Relaxed structures from a DFT study of H on Se's site in GeSe (Pnma)

They can include metastable forms and reference structures, such as a clean host or a free molecule. Learned potentials proposed many of the starting structures, and made any amorphous part.

A periodic cell (Ge48HSe47, charge -1), relaxed in r2SCAN+rVV10:
96
Lattice="-10.9665 0 9.0978 10.9665 0 9.0978 0 11.3908 9.0978" pbc="T T T"
Se -1.62 0.958 2.301
Ge -1.289 2.846 3.998
H 3.846 0.008 4.059
Ge 1.598 1.247 4.867
Ge 1.308 4.854 5.112
Ge -4.145 0.966 6.268
Se -1.649 0.963 6.847
Se 1.48 2.915 6.791
Se 1.581 6.729 6.812
Se -1.672 4.759 6.859
Ge 3.964 2.855 7.231
Ge -1.392 2.851 8.555
Ge -1.384 6.646 8.565
Se 3.842 0.991 9.01
Se 3.867 4.75 8.977
Se -7.104 0.978 9.07
Se 7.106 2.847 9.113
Se -3.895 2.858 9.145
Se -3.88 6.646 9.151
Ge -9.603 0.945 9.647
Ge 1.349 0.963 9.59
Ge 1.371 4.768 9.574
Ge 1.379 8.583 9.622
Ge 6.842 0.96 10.837
Ge 6.851 4.75 10.812
Ge -4.124 8.552 10.842
Ge -4.205 0.948 10.851
Ge -4.152 4.744 10.866
Se -9.369 2.858 11.309
Se 1.614 2.869 11.285
Se 1.627 6.643 11.297
Se 1.702 10.45 11.345
Se -1.661 0.961 11.402
Se -1.636 4.752 11.405
Se -1.618 8.553 11.401
Ge 4.116 2.857 11.879
Ge -6.863 6.616 11.904
Ge 4.125 6.608 11.861
Ge 4.23 10.394 11.951
Ge -7.222 2.373 12.67
Ge -1.381 2.849 13.1
Ge -1.357 6.655 13.1
Ge -1.318 10.465 13.116
Se 3.842 0.97 13.586
Se 3.843 4.741 13.586
Se 3.91 8.46 13.569
Se -7.117 8.56 13.581
Se -3.893 2.835 13.687
Se 7.12 2.85 13.659
Se -7.175 4.779 13.67
Se -3.861 6.648 13.677
Se 7.112 6.652 13.65
Se -3.849 10.459 13.669
Ge 1.425 8.627 14.121
Ge 1.346 0.983 14.175
Ge 1.339 4.787 14.19
Ge 6.802 4.746 15.341
Ge -4.098 0.956 15.42
Ge -4.14 4.75 15.38
Ge 6.821 8.534 15.374
Ge -4.115 8.562 15.371
Se 1.761 10.603 15.687
Se 1.625 2.881 15.882
Se -1.629 4.75 15.942
Se 1.642 6.705 15.868
Se -1.612 8.566 15.948
Se -1.601 0.947 15.965
Se 9.326 8.548 15.955
Ge -6.867 6.673 16.392
Ge 4.172 10.495 16.408
Ge 4.137 2.86 16.464
Ge 4.143 6.654 16.454
Ge -6.819 10.479 16.463
Ge -1.354 6.655 17.643
Ge -1.357 2.861 17.665
Ge 9.621 10.435 17.666
Ge -1.386 10.468 17.656
Se -7.1 8.543 18.125
Se 3.876 8.589 18.126
Se 3.873 4.759 18.17
Se -3.856 6.644 18.199
Se -3.89 10.451 18.219
Se 7.111 10.452 18.23
Ge 1.391 4.759 18.697
Ge 1.377 8.585 18.683
Ge -4.15 8.544 19.911
Se 1.614 6.677 20.383
Se 1.614 10.468 20.409
Se -1.611 4.759 20.474
Se -1.628 8.563 20.481
Ge 4.114 10.46 20.981
Ge -1.351 6.654 22.175
Ge -1.376 10.453 22.188
Se -3.883 10.457 22.794
Ge 1.35 8.596 23.266
Se 1.633 10.478 24.969

A periodic cell (Ge24HSe23, charge -1), relaxed in r2SCAN+rVV10:
48
Lattice="0 -3.7969 -9.0978 0 -11.3908 0 -10.9665 0 -4.5489" pbc="T T T"
Ge -9.472 -6.519 -12.885
Se -9.312 -12.228 -11.647
Se -9.176 -8.579 -11.427
Se -8.96 -4.481 -11.267
Ge -6.87 -12.349 -11.095
Ge -6.723 -8.609 -10.673
Ge -6.816 -3.481 -10.269
Se -7.151 -10.619 -9.141
Se -7.09 -6.721 -9.051
Se -3.784 -12.415 -9.017
Se -3.721 -8.606 -9.022
Se -3.721 -4.816 -9.013
H -7.75 -3.163 -8.797
Ge -9.553 -6.715 -8.726
Ge -9.489 -2.856 -8.745
Ge -9.608 -10.558 -8.601
Ge -4.076 -6.719 -7.352
Ge -4.101 -10.51 -7.342
Ge -4.065 -2.934 -7.326
Se -9.432 -4.722 -7.054
Se -9.421 -8.587 -6.962
Se -9.282 -12.419 -6.887
Se -1.629 -10.472 -6.726
Se -1.612 -6.668 -6.706
Se -1.609 -2.881 -6.714
Ge -6.916 -8.424 -6.628
Ge -6.974 -4.604 -6.477
Ge -6.826 -12.294 -6.29
Ge -1.346 -12.36 -5.03
Ge -1.324 -8.564 -5.026
Ge -1.381 -4.768 -4.991
Se -7.148 -6.549 -4.88
Se -7.143 -10.351 -4.693
Se -7.14 -2.829 -4.606
Se -3.842 -12.391 -4.525
Se -3.816 -8.599 -4.522
Se -3.868 -4.776 -4.505
Ge -9.593 -6.549 -4.189
Ge -9.572 -10.45 -4.058
Ge -4.16 -10.493 -2.856
Ge -4.274 -6.731 -2.83
Ge -4.224 -2.899 -2.814
Se -1.719 -2.884 -2.269
Se -1.683 -10.476 -2.222
Se -1.717 -6.671 -2.232
Ge -1.33 -8.544 -0.562
Ge -1.262 -4.769 -0.605
Ge -1.281 -1.001 -0.565

A periodic cell (Ge24HSe23, charge -1), relaxed in r2SCAN+rVV10:
48
Lattice="0 -3.7969 -9.0978 0 -11.3908 0 -10.9665 0 -4.5489" pbc="T T T"
Ge -9.552 -14.25 -13.048
Ge -9.605 -6.541 -12.948
Se -9.299 -12.33 -11.387
Se -9.236 -8.516 -11.42
Se -8.988 -4.668 -11.347
Ge -6.778 -8.557 -10.707
Ge -6.846 -12.453 -10.483
Ge -6.503 -4.563 -10.549
Ge -1.255 -8.676 -9.611
H -7.383 -13.244 -9.205
Se -7.074 -6.624 -9.051
Se -3.824 -12.464 -9.033
Se -7.131 -10.376 -9.011
Se -3.74 -8.656 -9.023
Se -3.716 -4.916 -9.019
Ge -9.585 -6.59 -8.601
Ge -9.642 -10.433 -8.548
Ge -10.459 -2.872 -8.187
Ge -4.114 -10.552 -7.355
Ge -4.074 -3.011 -7.358
Ge -3.99 -6.765 -7.231
Se -9.357 -8.5 -6.889
Se -9.424 -12.281 -6.814
Se -1.482 -6.815 -6.781
Se -9.367 -4.767 -6.824
Se -1.611 -2.955 -6.785
Se -1.62 -10.608 -6.698
Ge -6.9 -12.232 -6.424
Ge -6.849 -8.465 -6.382
Ge -6.842 -4.694 -6.373
Ge -1.375 -4.873 -5.094
Ge -1.453 -12.506 -5.034
Ge -1.302 -8.687 -5.024
Se -7.116 -10.39 -4.683
Se -3.786 -4.896 -4.686
Se -7.073 -6.581 -4.644
Se -7.153 -2.771 -4.648
Se -3.979 -12.389 -4.543
Se -3.801 -8.624 -4.532
Ge -9.569 -6.659 -3.993
Ge -4.25 -10.52 -2.89
Ge -4.148 -6.641 -2.941
Ge -5.224 -2.581 -2.919
Se -1.663 -6.72 -2.266
Se -1.738 -10.561 -2.237
Se -1.628 -2.942 -2.164
Ge -1.377 -8.626 -0.595
Ge -1.232 -1.002 -0.541

A periodic cell (Ge24HSe23, atomic moments summing to 0.5 μB), relaxed in r2SCAN+rVV10:
48
Lattice="0 -3.7969 -9.0978 0 -11.3908 0 -10.9665 0 -4.5489" pbc="T T T"
Ge -9.615 -10.426 -13.079
Se -9.216 -12.321 -11.44
Se -9.302 -8.487 -11.414
Se -9.359 -4.641 -11.445
Ge -6.728 -12.312 -10.776
Ge -6.826 -8.367 -10.807
Ge -7.119 -4.235 -10.356
Ge -1.334 -12.337 -9.575
Ge -1.293 -8.551 -9.586
Ge -1.305 -4.725 -9.593
Se -7.074 -10.34 -9.187
Se -7.206 -6.501 -9.093
H -8.08 -3.447 -9.114
Se -3.806 -12.379 -8.992
Se -3.775 -8.56 -9.004
Se -3.783 -4.757 -9.015
Ge -9.515 -10.478 -8.626
Ge -9.666 -6.678 -8.496
Ge -9.754 -2.99 -8.496
Ge -4.139 -10.466 -7.338
Ge -4.112 -6.663 -7.335
Ge -4.118 -2.887 -7.307
Se -9.103 -12.409 -7.007
Se -9.269 -8.58 -6.876
Se -9.403 -4.763 -6.778
Se -1.662 -10.443 -6.7
Se -1.645 -6.63 -6.703
Se -1.65 -2.845 -6.702
Ge -6.784 -8.469 -6.287
Ge -6.891 -4.651 -6.262
Ge -6.681 -12.324 -6.227
Ge -1.342 -12.33 -5.021
Ge -1.318 -8.528 -5.023
Ge -1.32 -4.735 -5.018
Se -7.091 -10.4 -4.598
Se -7.113 -6.571 -4.585
Se -3.795 -8.563 -4.469
Se -7.148 -2.788 -4.523
Se -3.811 -12.362 -4.443
Se -3.802 -4.752 -4.446
Ge -9.581 -10.379 -4.071
Ge -9.614 -2.8 -4.006
Ge -4.13 -10.45 -2.764
Ge -4.21 -6.702 -2.791
Ge -4.113 -2.877 -2.75
Se -1.638 -10.439 -2.173
Se -1.621 -2.841 -2.176
Se -1.702 -6.653 -2.144

A periodic cell (Ge48HSe47, atomic moments summing to 0.5 μB), relaxed in r2SCAN+rVV10:
96
Lattice="-10.9665 0 9.0978 10.9665 0 9.0978 0 11.3908 9.0978" pbc="T T T"
Se -1.648 0.945 2.302
Ge -1.378 2.838 4.018
H 2.996 0.343 4.569
Ge 1.29 0.804 5.076
Ge 1.398 4.705 5.054
Ge -4.143 0.942 6.289
Se 1.688 2.752 6.697
Se -1.609 4.744 6.843
Se 1.621 6.612 6.793
Se -1.634 0.948 6.861
Ge 4.168 2.803 7.372
Ge -1.374 2.854 8.561
Ge -1.383 6.642 8.56
Se 3.858 4.717 9.044
Se 3.845 0.935 9.098
Se -7.118 0.958 9.064
Se -3.878 2.838 9.117
Se 7.081 2.852 9.139
Se -3.891 6.637 9.113
Ge -9.619 1.003 9.641
Ge 1.347 4.738 9.629
Ge 1.393 8.562 9.621
Ge 1.337 0.951 9.659
Ge 6.813 0.943 10.84
Ge -4.123 0.951 10.844
Ge -4.19 4.716 10.83
Ge -4.141 8.534 10.819
Ge 6.831 4.743 10.86
Se 1.611 6.652 11.321
Se 1.59 10.49 11.329
Se -1.616 0.955 11.414
Se -9.262 2.843 11.374
Se 1.595 2.86 11.359
Se -1.652 4.733 11.404
Se -1.63 8.532 11.394
Ge 4.105 2.867 11.912
Ge -6.822 6.622 11.927
Ge 4.108 6.712 11.924
Ge -6.763 2.78 11.957
Ge 3.878 10.896 12.374
Ge -1.378 2.856 13.115
Ge -1.378 6.632 13.102
Ge -1.385 10.431 13.102
Se 3.853 0.956 13.614
Se -7.067 4.72 13.611
Se 3.858 4.777 13.612
Se -7.106 8.53 13.626
Se 3.816 8.61 13.65
Se -3.887 2.834 13.712
Se 7.089 2.848 13.68
Se -3.883 6.639 13.681
Se 7.085 6.648 13.688
Se -3.89 10.433 13.68
Ge 1.349 0.944 14.187
Ge 1.352 4.739 14.178
Ge 1.313 8.502 14.208
Ge -4.095 0.954 15.436
Ge 6.845 4.745 15.397
Ge -4.139 4.753 15.398
Ge -4.147 8.534 15.388
Ge 6.817 8.546 15.394
Se 1.614 2.847 15.883
Se 1.591 6.619 15.907
Se 1.534 10.4 15.932
Se -1.601 0.954 15.977
Se -1.63 4.752 15.97
Se -1.641 8.537 15.965
Se 9.328 8.545 15.955
Ge 4.108 6.635 16.427
Ge 4.122 2.852 16.455
Ge -6.842 6.641 16.456
Ge 4.053 10.448 16.459
Ge -6.847 10.451 16.462
Ge -1.37 2.861 17.68
Ge -1.373 6.644 17.679
Ge -1.376 10.435 17.67
Ge 9.591 10.435 17.678
Se 3.869 8.548 18.141
Se 3.863 4.753 18.157
Se -7.086 8.548 18.177
Se -3.876 10.433 18.237
Se 7.077 10.446 18.218
Se -3.884 6.646 18.256
Ge 1.362 4.742 18.757
Ge 1.361 8.531 18.752
Ge -4.137 8.541 19.96
Se -1.623 4.741 20.518
Se 1.632 6.636 20.457
Se -1.638 8.547 20.527
Se 1.606 10.434 20.451
Ge 4.117 10.435 21.018
Ge -1.374 6.646 22.23
Ge -1.397 10.45 22.229
Se -3.913 10.468 22.796
Ge 1.357 8.522 23.292
Se 1.616 10.432 24.991

A periodic cell (Ge24HSe23, atomic moments summing to 0.5 μB), relaxed in r2SCAN+rVV10:
48
Lattice="0 -3.7969 -9.0978 0 -11.3908 0 -10.9665 0 -4.5489" pbc="T T T"
Ge -9.574 -6.545 -13.065
Se -9.257 -12.308 -11.468
Se -9.276 -8.519 -11.471
Se -9.201 -4.645 -11.386
Ge -6.767 -12.265 -10.853
Ge -6.819 -8.473 -10.79
Ge -6.741 -4.603 -10.645
Ge -1.268 -8.681 -9.591
Ge -1.26 -4.688 -9.619
H -7.157 -3.619 -9.435
Se -7.123 -10.396 -9.171
Se -3.825 -12.408 -9.081
Se -3.773 -8.605 -9.062
Se -7.166 -6.606 -9.116
Se -3.761 -4.844 -9.086
Ge -9.599 -10.427 -8.632
Ge -9.646 -6.635 -8.611
Ge -10.403 -2.865 -8.293
Ge -4.154 -10.509 -7.402
Ge -4.105 -6.73 -7.364
Ge -4.152 -2.94 -7.419
Se -9.335 -12.317 -6.945
Se -9.331 -8.53 -6.929
Se -9.44 -4.775 -6.874
Se -1.649 -10.485 -6.791
Se -1.608 -6.7 -6.779
Se -1.673 -2.871 -6.804
Ge -6.852 -12.328 -6.358
Ge -6.832 -8.468 -6.381
Ge -6.921 -4.659 -6.388
Ge -1.362 -12.369 -5.125
Ge -1.32 -8.587 -5.073
Ge -1.341 -4.774 -5.14
Se -7.118 -10.389 -4.701
Se -7.087 -6.583 -4.681
Se -3.802 -4.806 -4.568
Se -7.145 -2.804 -4.646
Se -3.837 -12.41 -4.512
Se -3.813 -8.611 -4.533
Ge -9.586 -6.625 -4.066
Ge -9.563 -10.428 -4.029
Ge -4.227 -6.735 -2.863
Ge -4.167 -2.938 -2.907
Ge -4.214 -10.518 -2.827
Se -1.69 -10.48 -2.242
Se -1.7 -6.692 -2.221
Se -1.599 -2.893 -2.172
Ge -1.342 -8.583 -0.557

A periodic cell (Ge24HSe23, atomic moments summing to 0.5 μB), relaxed in r2SCAN+rVV10:
48
Lattice="0 -3.7969 -9.0978 0 -11.3908 0 -10.9665 0 -4.5489" pbc="T T T"
Se -9.333 -12.324 -11.463
Se -9.352 -8.531 -11.457
Se -9.358 -4.755 -11.444
Ge -6.862 -8.427 -10.913
Ge -6.861 -12.24 -10.776
Ge -7.113 -4.468 -10.327
Ge -1.343 -12.402 -9.565
Ge -1.317 -4.799 -9.583
H -7.369 -13.223 -9.529
Se -7.099 -10.296 -9.208
Se -7.179 -6.647 -9.121
Se -3.833 -12.42 -9.009
Se -3.732 -8.619 -8.999
Se -3.794 -4.83 -8.995
Ge -9.017 -2.946 -8.788
Ge -9.52 -10.477 -8.58
Ge -9.642 -6.713 -8.477
Ge -4.133 -10.518 -7.333
Ge -4.102 -6.741 -7.315
Ge -4.138 -2.932 -7.32
Se -9.056 -12.449 -7.037
Se -9.295 -4.715 -6.91
Se -9.261 -8.605 -6.819
Se -1.675 -10.502 -6.677
Se -1.641 -6.696 -6.679
Se -1.677 -2.893 -6.701
Ge -6.644 -12.318 -6.189
Ge -6.776 -8.516 -6.211
Ge -6.836 -4.712 -6.244
Ge -1.331 -12.401 -4.994
Ge -1.338 -8.601 -4.992
Ge -1.287 -4.779 -5.024
Se -7.096 -10.441 -4.53
Se -7.131 -6.605 -4.54
Se -7.142 -2.831 -4.544
Se -3.809 -12.418 -4.425
Se -3.815 -8.614 -4.42
Se -3.773 -4.808 -4.44
Ge -9.645 -6.651 -4.051
Ge -9.637 -2.861 -4.066
Ge -9.588 -10.456 -4.042
Ge -4.115 -6.707 -2.761
Ge -4.163 -10.523 -2.736
Ge -4.118 -2.939 -2.735
Se -1.663 -10.504 -2.152
Se -1.631 -6.715 -2.164
Se -1.627 -2.885 -2.184
Ge -1.248 -4.79 -0.521

A periodic cell (Ge24HSe23, charge +1), relaxed in HSE06:
48
Lattice="0 -3.7969 -9.0978 0 -11.3908 0 -10.9665 0 -4.5489" pbc="T T T"
Ge -9.774 -10.469 -12.967
Se -9.432 -4.673 -11.476
Se -9.24 -12.38 -11.368
Se -9.386 -8.458 -11.426
Ge -6.671 -11.881 -11.229
Ge -6.878 -8.23 -10.973
Ge -7.145 -4.332 -10.515
Ge -1.368 -12.405 -9.608
Ge -1.293 -8.574 -9.625
Ge -1.33 -4.765 -9.632
Se -7.015 -10.239 -9.376
Se -7.229 -6.453 -9.176
H -7.946 -3.41 -9.249
Se -3.849 -12.423 -9.06
Se -3.749 -8.593 -9.074
Se -3.793 -4.802 -9.054
Ge -9.442 -10.477 -8.714
Ge -9.652 -6.679 -8.497
Ge -9.603 -3.005 -8.543
Ge -4.139 -10.498 -7.422
Ge -4.123 -6.718 -7.385
Ge -4.129 -2.924 -7.369
Se -8.942 -12.404 -7.117
Se -9.206 -8.608 -6.924
Se -1.678 -10.503 -6.756
Se -1.662 -6.677 -6.764
Se -9.3 -4.783 -6.785
Se -1.695 -2.885 -6.742
Ge -6.563 -12.31 -6.181
Ge -6.765 -8.491 -6.197
Ge -6.809 -4.675 -6.134
Ge -1.364 -12.381 -5.059
Ge -1.303 -8.575 -5.098
Ge -1.338 -4.784 -5.08
Se -7.084 -10.422 -4.569
Se -3.815 -12.4 -4.453
Se -3.755 -8.612 -4.499
Se -3.807 -4.802 -4.474
Se -7.177 -2.776 -4.513
Se -7.214 -6.642 -4.435
Ge -9.584 -10.384 -4.072
Ge -9.675 -2.807 -4.069
Ge -4.077 -6.731 -2.855
Ge -4.104 -10.487 -2.77
Ge -4.081 -2.918 -2.759
Se -1.621 -10.479 -2.224
Se -1.663 -6.702 -2.177
Se -1.596 -2.886 -2.217

A periodic cell (Ge24HSe23, net moment 1 μB), relaxed in HSE06:
48
Lattice="0 -3.7969 -9.0978 0 -11.3908 0 -10.9665 0 -4.5489" pbc="T T T"
Se -9.222 -12.302 -11.485
Se -9.288 -8.487 -11.458
Se -9.355 -4.628 -11.466
Ge -6.749 -12.317 -10.835
Ge -6.823 -8.381 -10.841
Ge -7.119 -4.23 -10.393
Ge -1.326 -12.364 -9.625
Ge -1.31 -4.757 -9.638
Se -7.079 -10.355 -9.232
Se -3.763 -8.586 -9.061
Se -7.204 -6.505 -9.128
Se -3.77 -4.781 -9.056
H -8.019 -3.448 -9.112
Se -3.8 -12.404 -9.049
Ge -9.512 -10.472 -8.646
Ge -9.651 -6.678 -8.523
Ge -9.705 -2.986 -8.545
Ge -4.128 -10.492 -7.394
Ge -4.112 -6.695 -7.388
Ge -4.094 -2.907 -7.354
Se -9.095 -12.409 -7.03
Se -9.267 -8.576 -6.9
Se -1.655 -10.473 -6.769
Se -1.648 -6.666 -6.757
Se -9.392 -4.763 -6.817
Se -1.644 -2.874 -6.758
Ge -6.787 -8.47 -6.314
Ge -6.885 -4.673 -6.282
Ge -6.679 -12.308 -6.249
Ge -1.327 -12.358 -5.088
Ge -1.31 -8.566 -5.089
Ge -1.331 -4.77 -5.076
Se -7.089 -10.394 -4.625
Se -7.105 -6.582 -4.605
Se -7.14 -2.796 -4.566
Se -3.784 -12.387 -4.496
Se -3.771 -8.595 -4.51
Se -3.792 -4.785 -4.503
Ge -9.57 -10.369 -4.091
Ge -9.603 -6.619 -4.034
Ge -9.589 -2.792 -4.04
Ge -4.099 -10.48 -2.811
Ge -4.171 -6.726 -2.834
Ge -4.093 -2.908 -2.812
Se -1.625 -10.464 -2.219
Se -1.678 -6.681 -2.195
Se -1.614 -2.873 -2.224
Ge -1.293 -4.781 -0.537

A periodic cell (Ge24HSe23, charge -1), relaxed in HSE06:
48
Lattice="0 -3.7969 -9.0978 0 -11.3908 0 -10.9665 0 -4.5489" pbc="T T T"
Se -9.413 -12.235 -11.674
Se -9.354 -8.525 -11.579
Se -9.221 -4.668 -11.425
Ge -7.014 -12.253 -10.946
Ge -6.912 -8.422 -10.929
Ge -7.032 -4.387 -10.119
H -7.667 -13.278 -9.812
Ge -1.286 -8.561 -9.606
Ge -1.35 -4.775 -9.569
Ge -1.401 -12.388 -9.534
Se -7.17 -10.35 -9.288
Se -7.261 -6.688 -9.093
Se -3.868 -12.427 -8.979
Se -3.746 -8.595 -9.002
Se -3.812 -4.814 -8.972
Ge -9.043 -3.063 -8.901
Ge -9.534 -10.579 -8.543
Ge -9.691 -6.754 -8.457
Ge -4.168 -10.495 -7.335
Ge -4.077 -6.731 -7.295
Ge -4.109 -2.935 -7.267
Se -8.933 -12.516 -7.046
Se -9.421 -4.77 -6.897
Se -9.3 -8.66 -6.802
Se -1.712 -10.493 -6.72
Se -1.609 -6.689 -6.711
Se -1.644 -2.882 -6.731
Ge -6.965 -4.696 -6.432
Ge -6.806 -8.538 -6.298
Ge -6.604 -12.305 -6.189
Ge -1.205 -4.77 -5.057
Ge -1.321 -12.383 -5.033
Ge -1.32 -8.604 -5.044
Se -7.087 -6.592 -4.673
Se -7.099 -2.883 -4.631
Se -7.024 -10.411 -4.54
Se -3.78 -8.591 -4.461
Se -3.682 -4.788 -4.463
Se -3.797 -12.403 -4.413
Ge -9.571 -6.585 -4.292
Ge -9.511 -10.461 -4.119
Ge -9.539 -2.769 -4.083
Ge -4.195 -10.494 -2.759
Ge -4.122 -6.681 -2.815
Ge -4.084 -2.934 -2.742
Se -1.614 -2.86 -2.179
Se -1.702 -10.481 -2.132
Se -1.671 -6.705 -2.136

A periodic cell (Ge24HSe23, charge +1), relaxed in DD-RSH-CAM:
48
Lattice="0 -3.7969 -9.0978 0 -11.3908 0 -10.9665 0 -4.5489" pbc="T T T"
Ge -9.79 -10.471 -12.965
Se -9.435 -4.671 -11.475
Se -9.244 -12.383 -11.365
Se -9.39 -8.459 -11.421
Ge -6.657 -11.891 -11.222
Ge -6.871 -8.229 -10.976
Ge -7.139 -4.324 -10.515
Ge -1.358 -12.407 -9.607
Ge -1.277 -8.572 -9.626
Ge -1.322 -4.763 -9.633
Se -7.011 -10.24 -9.372
H -7.953 -3.402 -9.253
Se -7.23 -6.45 -9.177
Se -3.852 -12.426 -9.064
Se -3.745 -8.594 -9.078
Se -3.798 -4.802 -9.057
Ge -9.446 -10.481 -8.714
Ge -9.663 -6.68 -8.497
Ge -9.614 -3.001 -8.545
Ge -4.153 -10.5 -7.425
Ge -4.134 -6.72 -7.384
Ge -4.14 -2.925 -7.366
Se -8.936 -12.406 -7.112
Se -9.206 -8.609 -6.921
Se -1.68 -10.503 -6.76
Se -1.661 -6.675 -6.767
Se -9.302 -4.781 -6.784
Se -1.694 -2.883 -6.744
Ge -6.546 -12.309 -6.178
Ge -6.754 -8.488 -6.196
Ge -6.799 -4.674 -6.133
Ge -1.356 -12.379 -5.057
Ge -1.288 -8.575 -5.099
Ge -1.323 -4.782 -5.08
Se -7.081 -10.42 -4.564
Se -3.818 -12.401 -4.455
Se -3.75 -8.614 -4.502
Se -3.805 -4.802 -4.476
Se -7.18 -2.775 -4.508
Se -7.215 -6.641 -4.43
Ge -9.594 -10.384 -4.076
Ge -9.688 -2.808 -4.07
Ge -4.084 -6.733 -2.857
Ge -4.115 -10.487 -2.768
Ge -4.091 -2.921 -2.756
Se -1.619 -10.479 -2.229
Se -1.661 -6.703 -2.179
Se -1.594 -2.885 -2.221

A periodic cell (Ge24HSe23, net moment 1 μB), relaxed in DD-RSH-CAM:
48
Lattice="0 -3.7969 -9.0978 0 -11.3908 0 -10.9665 0 -4.5489" pbc="T T T"
Se -9.218 -12.306 -11.48
Se -9.288 -8.489 -11.454
Se -9.357 -4.626 -11.465
Ge -6.734 -12.316 -10.844
Ge -6.813 -8.38 -10.84
Ge -7.112 -4.217 -10.395
Ge -1.318 -12.364 -9.623
Se -7.078 -10.361 -9.228
Se -3.805 -12.407 -9.053
Se -3.762 -8.587 -9.064
Se -7.205 -6.501 -9.127
Se -3.772 -4.78 -9.059
H -8.029 -3.443 -9.118
Ge -9.522 -10.476 -8.646
Ge -9.663 -6.678 -8.522
Ge -9.718 -2.985 -8.547
Ge -4.14 -10.493 -7.395
Ge -4.121 -6.696 -7.388
Ge -4.104 -2.909 -7.35
Se -9.091 -12.411 -7.027
Se -9.267 -8.578 -6.897
Se -1.656 -10.473 -6.773
Se -1.646 -6.664 -6.76
Se -9.392 -4.763 -6.813
Se -1.641 -2.873 -6.76
Ge -6.776 -8.469 -6.315
Ge -6.876 -4.673 -6.28
Ge -6.665 -12.308 -6.247
Ge -1.317 -12.357 -5.086
Ge -1.298 -8.566 -5.089
Ge -1.317 -4.768 -5.074
Se -7.087 -10.392 -4.62
Se -7.103 -6.584 -4.598
Se -7.142 -2.795 -4.56
Se -3.786 -12.389 -4.498
Se -3.768 -8.596 -4.513
Se -3.79 -4.786 -4.506
Ge -9.58 -10.369 -4.095
Ge -9.614 -6.621 -4.033
Ge -9.6 -2.792 -4.04
Ge -4.108 -10.481 -2.811
Ge -4.183 -6.728 -2.834
Ge -4.103 -2.911 -2.811
Se -1.624 -10.463 -2.223
Se -1.678 -6.683 -2.196
Se -1.613 -2.872 -2.227
Ge -1.28 -4.782 -0.536
Ge -1.301 -0.958 -0.539

A periodic cell (Ge24HSe23, charge -1), relaxed in DD-RSH-CAM:
48
Lattice="0 -3.7969 -9.0978 0 -11.3908 0 -10.9665 0 -4.5489" pbc="T T T"
Se -9.415 -12.23 -11.685
Se -9.35 -8.527 -11.587
Se -9.22 -4.676 -11.42
Ge -7.012 -12.272 -10.939
Ge -6.902 -8.426 -10.926
Ge -7.004 -4.395 -10.141
H -7.688 -13.279 -9.824
Ge -1.274 -8.569 -9.599
Ge -1.339 -4.766 -9.558
Ge -1.402 -12.387 -9.521
Se -7.167 -10.364 -9.287
Se -7.264 -6.684 -9.096
Se -3.883 -12.427 -8.983
Se -3.749 -8.583 -9.007
Se -3.82 -4.828 -8.979
Ge -9.025 -3.045 -8.906
Ge -9.545 -10.578 -8.549
Ge -9.708 -6.748 -8.46
Ge -4.184 -10.488 -7.34
Ge -4.088 -6.731 -7.283
Ge -4.124 -2.943 -7.271
Se -8.925 -12.511 -7.047
Se -9.417 -4.764 -6.897
Se -9.303 -8.657 -6.805
Se -1.72 -10.505 -6.714
Se -1.607 -6.686 -6.709
Se -1.647 -2.871 -6.726
Ge -6.952 -4.691 -6.426
Ge -6.797 -8.535 -6.303
Ge -6.587 -12.304 -6.186
Ge -1.185 -4.764 -5.057
Ge -1.304 -12.384 -5.017
Ge -1.306 -8.608 -5.045
Se -7.087 -6.597 -4.664
Se -7.097 -2.881 -4.62
Se -7.017 -10.408 -4.541
Se -3.777 -8.59 -4.457
Se -3.678 -4.792 -4.464
Se -3.802 -12.398 -4.42
Ge -9.584 -6.582 -4.309
Ge -9.515 -10.466 -4.125
Ge -9.552 -2.768 -4.091
Ge -4.209 -10.497 -2.754
Ge -4.136 -6.68 -2.811
Ge -4.087 -2.933 -2.745
Se -1.611 -2.861 -2.163
Se -1.705 -10.474 -2.127
Se -1.677 -6.711 -2.136
